Relaxed structures: Ir3PtCu4

The amount of Ag in Ir3PtCu4 was varied, by putting it in place of one Ir atom (next to 8 Cu, 2 Ir and 2 Pt) in cells of 32 and 16 atoms. In each cell the atoms and the lattice relaxed.

Ir3PtCu4 (C2/m), relaxed in PBEsol:
{"group": "C2/m", "cell": {"a": 7.394, "b": 7.47, "c": 5.258, "beta": 133.95}, "sites": [["Cu", "2a", 0, 0, 0], ["Cu", "2d", 0, 0.5, 0.5], ["Cu", "4f", 0.25, 0.25, 0.5], ["Ir", "2b", 0, 0.5, 0], ["Ir", "4e", 0.25, 0.25, 0], ["Pt", "2c", 0, 0, 0.5]]}

Ir3PtCu4 (C2/m), relaxed in HISS:
{"group": "C2/m", "cell": {"a": 7.336, "b": 7.396, "c": 5.345, "beta": 133.16}, "sites": [["Cu", "2a", 0, 0, 0], ["Cu", "2c", 0, 0, 0.5], ["Cu", "4f", 0.25, 0.25, 0.5], ["Ir", "2b", 0, 0.5, 0], ["Ir", "4e", 0.25, 0.25, 0], ["Pt", "2d", 0, 0.5, 0.5]]}

Ir3PtCu4 (C2/m), relaxed in HSE06:
{"group": "C2/m", "cell": {"a": 7.408, "b": 7.432, "c": 5.352, "beta": 133.78}, "sites": [["Cu", "2a", 0, 0, 0], ["Cu", "2d", 0, 0.5, 0.5], ["Cu", "4f", 0.25, 0.25, 0.5], ["Ir", "2b", 0, 0.5, 0], ["Ir", "4e", 0.25, 0.25, 0], ["Pt", "2c", 0, 0, 0.5]]}

Ag substituting for Ir (next to 8 Cu, 2 Ir and 2 Pt) in Ir3PtCu4 (C2/m), 8.33% Ag, relaxed in r2SCAN:
32
Lattice="-0.0062 7.5149 -0.0265 -7.6405 0.0065 -0.048 -3.7757 3.7346 7.3886" pbc="T T T"
Cu -1.932 1.892 -0.014
Cu -0.022 7.478 -0.023
Ag -7.63 1.879 1.802
Ir -3.81 1.875 1.826
Pt -5.7 3.787 1.783
Cu -1.917 3.785 1.803
Ir -7.633 5.636 1.789
Ir -3.813 5.633 1.813
Cu -5.709 7.481 1.822
Pt -1.926 7.479 1.842
Cu -7.604 3.788 3.648
Cu -5.694 9.374 3.64
Ir -3.803 3.741 3.679
Cu -5.693 5.612 3.676
Cu -1.911 5.601 3.691
Ir -7.639 7.422 3.694
Cu -3.807 7.486 3.681
Cu -1.91 9.366 3.671
Ir -7.604 9.406 5.417
Pt -9.518 3.746 5.496
Cu -5.698 3.743 5.52
Ir -7.606 5.613 5.516
Cu -9.521 7.503 5.483
Pt -5.701 7.5 5.507
Ir -3.795 9.387 5.498
Ir -3.797 5.594 5.597
Cu -9.492 5.635 7.343
Cu -7.595 7.514 7.333
Ir -3.762 7.578 7.32
Cu -9.491 9.399 7.323
Cu -5.709 9.388 7.338
Ir -7.592 3.744 7.361

Ag substituting for Ir (next to 8 Cu, 2 Ir and 2 Pt) in Ir3PtCu4 (C2/m), 8.33% Ag, relaxed in PBEsol:
32
Lattice="-0.0053 7.4831 -0.0205 -7.5911 0.0056 -0.0483 -3.7503 3.7242 7.3667" pbc="T T T"
Cu -1.915 1.882 -0.015
Cu -0.019 7.454 -0.018
Ag -7.58 1.871 1.797
Ir -3.785 1.869 1.821
Pt -5.665 3.768 1.782
Cu -1.902 3.766 1.804
Ir -7.583 5.613 1.787
Ir -3.788 5.61 1.811
Cu -5.673 7.455 1.817
Pt -1.91 7.452 1.839
Cu -7.556 3.767 3.639
Cu -5.66 9.338 3.637
Ir -3.777 3.724 3.67
Cu -5.659 5.593 3.664
Cu -1.894 5.582 3.68
Ir -7.588 7.404 3.679
Cu -3.782 7.46 3.671
Cu -1.893 9.33 3.667
Ir -7.556 9.363 5.421
Pt -9.456 3.733 5.48
Cu -5.66 3.731 5.504
Ir -7.557 5.595 5.498
Cu -9.458 7.475 5.47
Pt -5.663 7.472 5.494
Ir -3.769 9.35 5.49
Ir -3.77 5.581 5.567
Ir -7.543 3.738 7.339
Cu -9.433 5.614 7.321
Cu -7.544 7.484 7.317
Ir -3.737 7.541 7.309
Cu -9.432 9.362 7.308
Cu -5.667 9.352 7.324

Ag substituting for Ir (next to 8 Cu, 2 Ir and 2 Pt) in Ir3PtCu4 (C2/m), 8.33% Ag, relaxed in HISS:
32
Lattice="-0.0019 7.4177 -0.0809 -7.8316 0.0024 0.0133 -3.927 3.6303 7.3188" pbc="T T T"
Cu -0.025 7.36 -0.076
Cu -5.854 1.854 0.013
Cu -1.99 1.86 -0.005
Ag -7.835 1.837 1.831
Ir -3.919 1.836 1.825
Pt -5.836 3.734 1.787
Cu -1.988 3.725 1.776
Ir -7.836 5.546 1.791
Ir -3.92 5.545 1.784
Cu -5.851 7.364 1.792
Pt -2.004 7.355 1.781
Cu -1.984 1.818 3.636
Cu -7.814 3.729 3.645
Cu -1.992 5.496 3.636
Cu -3.927 7.345 3.62
Cu -5.848 1.812 3.654
Ir -3.961 3.732 3.677
Cu -5.87 5.51 3.656
Ir -7.854 7.228 3.693
Ir -7.835 9.246 5.3
Pt -5.883 7.36 5.444
Ir -3.9 9.212 5.358
Pt -9.798 3.652 5.491
Cu -5.882 3.651 5.484
Ir -7.867 5.508 5.529
Cu -9.799 7.361 5.45
Ir -3.931 5.473 5.587
Ir -3.912 7.491 7.194
Cu -5.897 9.209 7.231
Ir -7.806 10.988 7.21
Cu -7.84 7.375 7.267
Cu -9.774 9.224 7.251

Ag substituting for Ir (next to 8 Cu, 2 Ir and 2 Pt) in Ir3PtCu4 (C2/m), 8.33% Ag, relaxed in HSE06:
32
Lattice="0.0011 7.4559 -0.0643 -7.7827 -0.0007 0.0001 -3.8888 3.6643 7.3705" pbc="T T T"
Ir -3.873 7.426 -0.053
Cu -5.816 1.87 -0.008
Cu -1.974 1.868 -0.002
Cu -0.018 7.407 -0.047
Ag -7.782 1.847 1.835
Ir -3.891 1.848 1.835
Cu -1.959 3.748 1.78
Pt -5.802 3.756 1.783
Ir -7.781 5.575 1.803
Ir -3.89 5.576 1.802
Cu -5.821 7.404 1.825
Pt -1.978 7.396 1.822
Cu -1.964 9.281 3.613
Cu -5.807 1.828 3.672
Cu -7.762 3.744 3.652
Ir -3.907 3.725 3.658
Cu -5.815 5.54 3.68
Cu -1.973 5.529 3.672
Ir -7.798 7.289 3.723
Cu -3.894 7.398 3.667
Ir -7.766 9.316 5.353
Ir -3.884 9.294 5.438
Pt -9.726 3.68 5.52
Cu -5.835 3.68 5.52
Ir -7.784 5.522 5.537
Cu -9.726 7.408 5.488
Pt -5.834 7.408 5.488
Ir -3.903 5.499 5.622
Cu -7.775 7.418 7.308
Ir -3.871 7.527 7.252
Cu -9.696 9.286 7.304
Cu -5.854 9.276 7.295

Ag substituting for Ir (next to 8 Cu, 2 Ir and 2 Pt) in Ir3PtCu4 (C2/m), 16.7% Ag, relaxed in r2SCAN:
16
Lattice="-3.8142 -3.7675 -0.0011 -3.818 3.7716 -0.0507 -0.0511 0.0487 -7.4519" pbc="T T T"
Ag -3.854 -1.846 -5.602
Cu -5.762 0.04 -5.628
Pt -1.946 0.038 -5.602
Ir -3.855 1.923 -5.627
Cu -5.751 1.874 -3.769
Cu -3.828 0.039 -3.736
Cu -1.932 1.873 -3.726
Ir -3.862 3.705 -3.722
Ir -3.828 -1.871 -1.876
Pt -5.737 0.015 -1.902
Cu -1.921 0.013 -1.876
Ir -3.83 1.899 -1.901
Ir -3.797 0.093 -0.081
Cu -5.723 -1.843 -0.034
Cu -1.91 -1.847 -0.026
Cu -0.014 -0.013 -0.016

Ag substituting for Ir (next to 8 Cu, 2 Ir and 2 Pt) in Ir3PtCu4 (C2/m), 16.7% Ag, relaxed in PBEsol:
16
Lattice="-3.7901 -3.752 -0.0043 -3.7929 3.7551 -0.0464 -0.05 0.0413 -7.4226" pbc="T T T"
Ag -3.828 -1.844 -5.582
Cu -5.725 0.033 -5.605
Pt -1.933 0.032 -5.58
Ir -3.83 1.909 -5.603
Cu -5.713 1.866 -3.753
Cu -3.806 0.033 -3.723
Cu -1.919 1.865 -3.713
Ir -3.836 3.692 -3.708
Ir -3.803 -1.865 -1.87
Pt -5.7 0.013 -1.894
Cu -1.908 0.011 -1.868
Ir -3.805 1.889 -1.892
Ir -3.773 0.085 -0.075
Cu -5.686 -1.841 -0.035
Cu -1.898 -1.843 -0.024
Cu -0.011 -0.011 -0.014

Ag substituting for Ir (next to 8 Cu, 2 Ir and 2 Pt) in Ir3PtCu4 (C2/m), 16.7% Ag, relaxed in HISS:
16
Lattice="-3.8989 -3.7268 0.0791 -3.8903 3.7193 -0.0756 0.0016 0.1521 -7.4163" pbc="T T T"
Cu -5.841 0.108 -5.56
Pt -1.946 0.112 -5.561
Ir -3.891 1.972 -5.599
Ag -3.896 -1.751 -5.522
Cu -3.872 0.077 -3.688
Cu -5.844 1.886 -3.731
Cu -1.944 1.895 -3.717
Ir -3.921 3.678 -3.707
Pt -5.841 0.032 -1.851
Cu -1.947 0.036 -1.853
Ir -3.892 1.896 -1.891
Ir -3.896 -1.827 -1.814
Ir -3.863 0.113 -0.075
Cu -5.839 -1.821 0.028
Cu -1.95 -1.822 0.01
Cu -0.022 -0.005 -0.019

Ag substituting for Ir (next to 8 Cu, 2 Ir and 2 Pt) in Ir3PtCu4 (C2/m), 16.7% Ag, relaxed in HSE06:
16
Lattice="-3.8779 -3.7468 0.0507 -3.8707 3.7405 -0.0564 -0.0069 0.1051 -7.4543" pbc="T T T"
Ag -3.881 -1.796 -5.567
Cu -5.817 0.074 -5.595
Pt -1.942 0.077 -5.592
Ir -3.878 1.947 -5.62
Cu -3.86 0.057 -3.713
Cu -5.818 1.873 -3.749
Cu -1.936 1.882 -3.728
Ir -3.903 3.68 -3.711
Pt -5.813 0.022 -1.868
Cu -1.939 0.025 -1.865
Ir -3.874 1.895 -1.893
Ir -3.878 -1.849 -1.84
Ir -3.845 0.11 -0.075
Cu -5.808 -1.83 0.013
Cu -1.941 -1.833 -0.002
Cu -0.018 -0.008 -0.017
